Relaxed structures: Sc2AlN

In Sc2AlN, every N atom was replaced by C or O. Each began in the structure of Sc2AlN, and the atoms and the lattice relaxed within its symmetry.

Sc2AlN (P63/mmc), relaxed in optB86b-vdW (VASP):
{"group": "P6_3/mmc", "cell": {"a": 3.197, "c": 14.488}, "sites": [["Al", "2c", "1/3", "2/3", 0.25], ["N", "2a", 0, 0, 0], ["Sc", "4f", "1/3", "2/3", 0.5847]]}

Sc2AlN (P63/mmc), relaxed in N12 (VASP):
{"group": "P6_3/mmc", "cell": {"a": 3.172, "c": 14.369}, "sites": [["Al", "2c", "1/3", "2/3", 0.25], ["N", "2a", 0, 0, 0], ["Sc", "4f", "1/3", "2/3", 0.5843]]}

Sc2AlN (P63/mmc), relaxed in r2SCAN+rVV10 (VASP):
{"group": "P6_3/mmc", "cell": {"a": 3.203, "c": 14.491}, "sites": [["Al", "2c", "1/3", "2/3", 0.25], ["N", "2a", 0, 0, 0], ["Sc", "4f", "1/3", "2/3", 0.5851]]}

Sc2AlN (P63/mmc), relaxed in HSE12s (our DFT code):
{"group": "P6_3/mmc", "cell": {"a": 3.203, "c": 14.425}, "sites": [["Al", "2c", "1/3", "2/3", 0.25], ["N", "2a", 0, 0, 0], ["Sc", "4f", "1/3", "2/3", 0.5848]]}

Sc2AlN (P63/mmc), relaxed in LDA (CP2K):
{"group": "P6_3/mmc", "cell": {"a": 3.151, "c": 14.326}, "sites": [["Al", "2c", "1/3", "2/3", 0.25], ["N", "2a", 0, 0, 0], ["Sc", "4f", "1/3", "2/3", 0.5842]]}

Sc2AlC (P63/mmc), unstable to distortion according to a learned potential, relaxed in r2SCAN (our DFT code):
{"group": "P6_3/mmc", "cell": {"a": 3.289, "c": 15.045}, "sites": [["Al", "2c", "1/3", "2/3", 0.25], ["C", "2a", 0, 0, 0], ["Sc", "4f", "1/3", "2/3", 0.5824]]}

Sc2AlC (P63/mmc), unstable to distortion according to a learned potential, relaxed in PBEsol (our DFT code):
{"group": "P6_3/mmc", "cell": {"a": 3.259, "c": 14.938}, "sites": [["Al", "2c", "1/3", "2/3", 0.25], ["C", "2a", 0, 0, 0], ["Sc", "4f", "1/3", "2/3", 0.5826]]}

Sc2AlC (P63/mmc), unstable to distortion according to a learned potential, relaxed in r2SCAN+rVV10 (VASP):
{"group": "P6_3/mmc", "cell": {"a": 3.286, "c": 15.034}, "sites": [["Al", "2c", "1/3", "2/3", 0.25], ["C", "2a", 0, 0, 0], ["Sc", "4f", "1/3", "2/3", 0.5827]]}

Sc2AlC (P63/mmc), unstable to distortion according to a learned potential, relaxed in LDA (CP2K):
{"group": "P6_3/mmc", "cell": {"a": 3.231, "c": 14.779}, "sites": [["Al", "2c", "1/3", "2/3", 0.25], ["C", "2a", 0, 0, 0], ["Sc", "4f", "1/3", "2/3", 0.5828]]}

Sc2AlO (P63/mmc), relaxed in PBEsol (our DFT code):
{"group": "P6_3/mmc", "cell": {"a": 3.17, "c": 14.097}, "sites": [["Al", "2c", "1/3", "2/3", 0.25], ["O", "2a", 0, 0, 0], ["Sc", "4f", "1/3", "2/3", 0.5863]]}

Sc2AlO (P63/mmc), relaxed in optB86b-vdW (VASP):
{"group": "P6_3/mmc", "cell": {"a": 3.189, "c": 14.148}, "sites": [["Al", "2c", "1/3", "2/3", 0.25], ["O", "2a", 0, 0, 0], ["Sc", "4f", "1/3", "2/3", 0.5873]]}

Sc2AlO (P63/mmc), relaxed in N12 (VASP):
{"group": "P6_3/mmc", "cell": {"a": 3.178, "c": 13.986}, "sites": [["Al", "2c", "1/3", "2/3", 0.25], ["O", "2a", 0, 0, 0], ["Sc", "4f", "1/3", "2/3", 0.5864]]}

Sc2AlO (P63/mmc), relaxed in r2SCAN+rVV10 (VASP):
{"group": "P6_3/mmc", "cell": {"a": 3.188, "c": 14.18}, "sites": [["Al", "2c", "1/3", "2/3", 0.25], ["O", "2a", 0, 0, 0], ["Sc", "4f", "1/3", "2/3", 0.5881]]}

Sc2AlO (P63/mmc), relaxed in HSE06 (our DFT code):
{"group": "P6_3/mmc", "cell": {"a": 3.196, "c": 14.09}, "sites": [["Al", "2c", "1/3", "2/3", 0.25], ["O", "2a", 0, 0, 0], ["Sc", "4f", "1/3", "2/3", 0.5875]]}

Sc2AlO (P63/mmc), relaxed in HSE12s (our DFT code):
{"group": "P6_3/mmc", "cell": {"a": 3.189, "c": 14.097}, "sites": [["Al", "2c", "1/3", "2/3", 0.25], ["O", "2a", 0, 0, 0], ["Sc", "4f", "1/3", "2/3", 0.5877]]}

Sc2AlO (P63/mmc), relaxed in LDA (CP2K):
{"group": "P6_3/mmc", "cell": {"a": 3.142, "c": 13.934}, "sites": [["Al", "2c", "1/3", "2/3", 0.25], ["O", "2a", 0, 0, 0], ["Sc", "4f", "1/3", "2/3", 0.5862]]}
